Relaxed structures: HfZr5N6

Biaxial strain was applied to HfZr5N6 in the (10-10) plane. Positive strain is tensile. The atoms and the rest of the lattice relaxed, so that the only stress is the imposed one.

HfZr5N6 (P-6m2), -1% biaxial strain in the (10-10) plane, relaxed in r2SCAN (VASP):
{"group": "Amm2", "cell": {"a": 16.277, "b": 3.145, "c": 5.532}, "sites": [["Hf", "2a", 0, 0, 0.9995], ["N", "4c", 0.0812, 0, 0.3333], ["N", "4c", 0.2491, 0, 0.3334], ["N", "4c", 0.4164, 0, 0.3334], ["Zr", "2b", 0.5, 0, 0.6669], ["Zr", "4c", 0.1657, 0, 0.6669], ["Zr", "4c", 0.3329, 0, 0.9998]]}

HfZr5N6 (P-6m2), -1% biaxial strain in the (10-10) plane, relaxed in PBEsol (VASP):
{"group": "Amm2", "cell": {"a": 16.141, "b": 3.125, "c": 5.498}, "sites": [["Hf", "2a", 0, 0, 0.9998], ["N", "4c", 0.0815, 0, 0.3333], ["N", "4c", 0.2492, 0, 0.3334], ["N", "4c", 0.4164, 0, 0.3334], ["Zr", "2b", 0.5, 0, 0.6666], ["Zr", "4c", 0.1659, 0, 0.6667], ["Zr", "4c", 0.333, 0, 0]]}

HfZr5N6 (P-6m2), +1% biaxial strain in the (10-10) plane, relaxed in r2SCAN (VASP):
{"group": "Amm2", "cell": {"a": 16.605, "b": 3.209, "c": 5.475}, "sites": [["Hf", "2b", 0.5, 0, 0.9992], ["N", "4c", 0.0836, 0, 0.6667], ["N", "4c", 0.2509, 0, 0.6667], ["N", "4c", 0.419, 0, 0.6666], ["Zr", "2a", 0, 0, 0.3338], ["Zr", "4c", 0.1671, 0, 0.9996], ["Zr", "4c", 0.3342, 0, 0.3338]]}

HfZr5N6 (P-6m2), +1% biaxial strain in the (10-10) plane, relaxed in PBEsol (VASP):
{"group": "Amm2", "cell": {"a": 16.467, "b": 3.188, "c": 5.438}, "sites": [["Hf", "2b", 0.5, 0, 0.9996], ["N", "4c", 0.0836, 0, 0.6667], ["N", "4c", 0.2509, 0, 0.6667], ["N", "4c", 0.4187, 0, 0.6666], ["Zr", "2a", 0, 0, 0.3335], ["Zr", "4c", 0.1671, 0, 0.9998], ["Zr", "4c", 0.3341, 0, 0.3335]]}

HfZr5N6 (P-6m2), +2% biaxial strain in the (10-10) plane, relaxed in r2SCAN (VASP):
{"group": "Amm2", "cell": {"a": 16.77, "b": 3.241, "c": 5.447}, "sites": [["Hf", "2b", 0.5, 0, 0.9982], ["N", "4c", 0.0836, 0, 0.6668], ["N", "4c", 0.2509, 0, 0.6668], ["N", "4c", 0.4191, 0, 0.6666], ["Zr", "2a", 0, 0, 0.3345], ["Zr", "4c", 0.1671, 0, 0.9989], ["Zr", "4c", 0.3342, 0, 0.3346]]}

HfZr5N6 (P-6m2), +2% biaxial strain in the (10-10) plane, relaxed in PBEsol (VASP):
{"group": "Amm2", "cell": {"a": 16.63, "b": 3.22, "c": 5.409}, "sites": [["Hf", "2b", 0.5, 0, 0.999], ["N", "4c", 0.0836, 0, 0.6667], ["N", "4c", 0.2509, 0, 0.6668], ["N", "4c", 0.4187, 0, 0.6666], ["Zr", "2a", 0, 0, 0.3339], ["Zr", "4c", 0.1671, 0, 0.9995], ["Zr", "4c", 0.3341, 0, 0.334]]}

HfZr5N6 (P-6m2), +2% biaxial strain in the (10-10) plane, other dimensions held, relaxed in r2SCAN (VASP):
{"group": "Amm2", "cell": {"a": 16.77, "b": 3.241, "c": 5.503}, "sites": [["Hf", "2b", 0.5, 0, 0.9985], ["N", "4c", 0.0836, 0, 0.6667], ["N", "4c", 0.2509, 0, 0.6668], ["N", "4c", 0.4191, 0, 0.6666], ["Zr", "2a", 0, 0, 0.3344], ["Zr", "4c", 0.1671, 0, 0.999], ["Zr", "4c", 0.3342, 0, 0.3344]]}

HfZr5N6 (P-6m2), +2% biaxial strain in the (10-10) plane, other dimensions held, relaxed in PBEsol (VASP):
{"group": "Amm2", "cell": {"a": 16.63, "b": 3.22, "c": 5.467}, "sites": [["Hf", "2b", 0.5, 0, 0.9991], ["N", "4c", 0.0836, 0, 0.6667], ["N", "4c", 0.2509, 0, 0.6667], ["N", "4c", 0.4187, 0, 0.6666], ["Zr", "2a", 0, 0, 0.3339], ["Zr", "4c", 0.1671, 0, 0.9994], ["Zr", "4c", 0.3341, 0, 0.334]]}
